Relaxed structures: GeSi5N8

In GeSi5N8, every Ge atom was replaced by C, Zr, Hf or Pb. Each began in the structure of GeSi5N8, and the atoms and the lattice relaxed within its symmetry.

PbSi5N8 (R-3m), held on the lattice of GeSi5N8, relaxed in PBE (VASP):
{"group": "R-3m", "cell": {"a": 5.561, "c": 13.689}, "sites": [["N", "6c", 0, 0, 0.2533], ["N", "18h", 0.0011, 0.5005, 0.7362], ["Pb", "3b", 0, 0, 0.5], ["Si", "6c", 0, 0, 0.1195], ["Si", "9e", 0, 0.5, 0]]}
